Relaxed structures: ScCu8Sn3

One point defect at a time was put into ScCu8Sn3: Sn-on-Cu antisite (site 2 of 4); Cu vacancy (site 4 of 4); H interstitial. The perfect cell has 36 atoms. Its lattice was held, and the atoms relaxed.

A neutral Sn-on-Cu antisite (site 2 of 4) in ScCu8Sn3 (P3m1), 36-atom cell, relaxed in r2SCAN:
{"group": "P31m", "cell": {"a": 8.649, "c": 8.312}, "sites": [["Cu", "1a", 0, 0, 0.9589], ["Cu", "2b", "1/3", "2/3", 0.4382], ["Cu", "2b", "1/3", "2/3", 0.9321], ["Cu", "3c", 0, 0.1698, 0.7203], ["Cu", "3c", 0, 0.8307, 0.1951], ["Cu", "6d", 0.1668, 0.4939, 0.6829], ["Cu", "6d", 0.1691, 0.6706, 0.1821], ["Sc", "3c", 0, 0.3414, 0.9909], ["Sn", "1a", 0, 0, 0.4611], ["Sn", "3c", 0, 0.3444, 0.3446], ["Sn", "3c", 0, 0.6503, 0.5023], ["Sn", "3c", 0, 0.6714, 0.893]]}

A neutral Sn-on-Cu antisite (site 2 of 4) in ScCu8Sn3 (P3m1), 36-atom cell, relaxed in PBEsol:
{"group": "P31m", "cell": {"a": 8.605, "c": 8.272}, "sites": [["Cu", "1a", 0, 0, 0.0429], ["Cu", "2b", "1/3", "2/3", 0.0674], ["Cu", "2b", "1/3", "2/3", 0.5619], ["Cu", "3c", 0, 0.1693, 0.8068], ["Cu", "3c", 0, 0.8299, 0.2812], ["Cu", "6d", 0.1668, 0.6722, 0.3162], ["Cu", "6d", 0.1689, 0.4986, 0.8179], ["Sc", "3c", 0, 0.6589, 0.0088], ["Sn", "1a", 0, 0, 0.5404], ["Sn", "3c", 0, 0.3291, 0.1078], ["Sn", "3c", 0, 0.3489, 0.496], ["Sn", "3c", 0, 0.6562, 0.6543]]}

A neutral Cu vacancy (site 4 of 4) in ScCu8Sn3 (P3m1), 36-atom cell, relaxed in r2SCAN:
35
Lattice="0 0 -8.3117 0 -8.6491 0 -7.4903 4.3246 0" pbc="T T T"
Sc -2.515 -4.321 -8.274
Sc -5.006 0.014 -8.274
Cu -0.007 -5.773 -7.826
Cu -2.494 -1.432 -7.826
Cu -4.978 2.874 -7.773
Sn -2.486 1.435 -7.463
Sn -5.011 -2.882 -7.38
Sn -0.01 -2.868 -7.38
Cu -0.019 -7.22 -5.75
Cu -1.248 -0.698 -5.75
Cu -3.733 -5.039 -5.675
Cu -1.26 -5.035 -5.743
Cu -2.505 -2.903 -5.73
Cu -6.229 -0.703 -5.73
Cu -3.759 -0.716 -5.743
Cu -4.993 1.427 -5.675
Cu -6.261 3.615 -5.675
Sn -2.481 1.432 -4.164
Sn -0.051 -2.928 -4.144
Sn -4.98 -2.816 -4.144
Cu -2.491 -1.453 -3.69
Cu -7.477 -1.441 -3.69
Cu -4.967 2.867 -3.628
Sn -2.556 -4.37 -2.965
Sn -4.984 0.074 -2.965
Sn -7.457 4.306 -3.049
Cu -1.258 -6.492 -1.603
Cu -0.006 -4.327 -1.569
Cu -6.232 -2.154 -1.593
Cu -3.746 -2.156 -1.569
Cu -1.251 -2.175 -1.593
Cu -2.498 0.011 -1.603
Cu -4.968 -4.356 -1.541
Cu -6.202 2.156 -1.541
Sc -7.476 4.316 -0.034

A neutral Cu vacancy (site 4 of 4) in ScCu8Sn3 (P3m1), 36-atom cell, relaxed in PBEsol:
35
Lattice="0 0 -8.2717 0 -8.6046 0 -7.4518 4.3023 0" pbc="T T T"
Sc -2.496 -4.293 -8.234
Sc -4.982 0.005 -8.234
Cu -0.01 -5.742 -7.788
Cu -2.484 -1.423 -7.788
Cu -4.943 2.854 -7.741
Sn -2.483 1.434 -7.427
Sn -4.985 -2.874 -7.339
Sn -0.004 -2.851 -7.339
Cu -0.018 -7.183 -5.727
Cu -3.713 -5.012 -5.655
Cu -1.254 -5.01 -5.719
Cu -2.491 -2.887 -5.707
Cu -6.197 -0.702 -5.707
Cu -3.74 -0.711 -5.719
Cu -1.24 -0.696 -5.727
Cu -4.968 1.42 -5.655
Cu -6.228 3.596 -5.654
Sn -2.466 1.424 -4.155
Sn -0.048 -2.91 -4.134
Sn -4.956 -2.805 -4.134
Cu -7.44 -1.435 -3.669
Cu -2.477 -1.444 -3.669
Cu -4.938 2.851 -3.61
Sn -7.418 4.283 -3.023
Sn -2.544 -4.352 -2.948
Sn -4.955 0.077 -2.948
Cu -1.26 -6.454 -1.59
Cu -0.005 -4.303 -1.56
Cu -1.242 -2.161 -1.579
Cu -6.201 -2.147 -1.579
Cu -3.728 -2.147 -1.56
Cu -2.493 0.016 -1.59
Cu -4.939 -4.334 -1.528
Cu -6.168 2.142 -1.528
Sc -7.442 4.297 -0.028

A neutral H interstitial in ScCu8Sn3 (P3m1), 36-atom cell, relaxed in r2SCAN:
37
Lattice="0 0 -8.3117 0 -8.6491 0 -7.4903 4.3246 0" pbc="T T T"
Sc 0 -8.611 -8.285
Sc -2.497 -4.286 -8.285
Sc -4.992 0.039 -8.281
Cu -4.992 -5.764 -7.789
Cu -7.46 -1.385 -7.791
Cu -2.527 -1.384 -7.789
Sn -2.456 -7.145 -7.44
Sn -4.994 -2.891 -7.437
Sn -0.041 -2.822 -7.437
H -4.993 0.039 -6.291
Cu -0.011 -7.193 -5.73
Cu -6.257 -4.986 -5.73
Cu -3.73 -4.985 -5.727
Cu -1.275 -5.004 -5.73
Cu -2.486 -2.868 -5.73
Cu -1.222 -0.68 -5.727
Cu -6.292 -0.711 -5.597
Cu -3.697 -0.711 -5.59
Cu -4.995 1.537 -5.59
Sn -2.507 -7.175 -4.157
Sn -4.994 -2.834 -4.155
Sn -7.481 1.475 -4.155
Cu -0.075 -5.771 -3.652
Cu -4.995 -5.638 -3.651
Cu -2.42 -1.449 -3.651
Sn 0 -8.61 -2.981
Sn -2.496 -4.287 -2.981
Sn -4.993 0.039 -2.926
Cu -3.746 -6.446 -1.578
Cu -0.001 -4.287 -1.578
Cu -6.244 -2.124 -1.578
Cu -3.743 -2.125 -1.577
Cu -2.495 0.037 -1.578
Cu -6.241 2.203 -1.577
Cu -1.246 -6.447 -1.538
Cu -4.993 -4.289 -1.535
Cu -1.251 -2.122 -1.535

A neutral H interstitial in ScCu8Sn3 (P3m1), 36-atom cell, relaxed in PBEsol:
37
Lattice="0 0 -8.2717 0 -8.6046 0 -7.4518 4.3023 0" pbc="T T T"
Sc -4.968 0.038 -8.268
Sc 0 -8.566 -8.236
Sc -2.484 -4.264 -8.236
Cu -7.417 -1.376 -7.753
Cu -2.52 -1.375 -7.751
Cu -4.968 2.866 -7.751
Sn -2.452 -7.114 -7.388
Sn -4.968 -2.868 -7.388
Sn -0.033 -2.811 -7.388
H -4.968 0.038 -6.29
Cu -0.011 -7.155 -5.706
Cu -6.225 -4.96 -5.704
Cu -3.711 -4.96 -5.704
Cu -1.267 -4.979 -5.706
Cu -2.473 -2.853 -5.704
Cu -1.216 -0.677 -5.704
Cu -6.256 -0.705 -5.576
Cu -3.68 -0.704 -5.572
Cu -4.967 1.525 -5.572
Sn -2.485 -7.133 -4.143
Sn -4.968 -2.827 -4.143
Sn -7.449 1.471 -4.143
Cu -0.074 -5.741 -3.632
Cu -4.968 -5.612 -3.63
Cu -2.409 -1.439 -3.63
Sn 0 -8.567 -2.957
Sn -2.484 -4.264 -2.957
Sn -4.967 0.039 -2.937
Cu -3.725 -6.413 -1.567
Cu -0.002 -4.264 -1.568
Cu -6.211 -2.115 -1.568
Cu -3.725 -2.115 -1.567
Cu -2.482 0.039 -1.567
Cu -6.211 2.191 -1.567
Cu -1.239 -6.413 -1.518
Cu -4.968 -4.268 -1.516
Cu -1.245 -2.111 -1.516
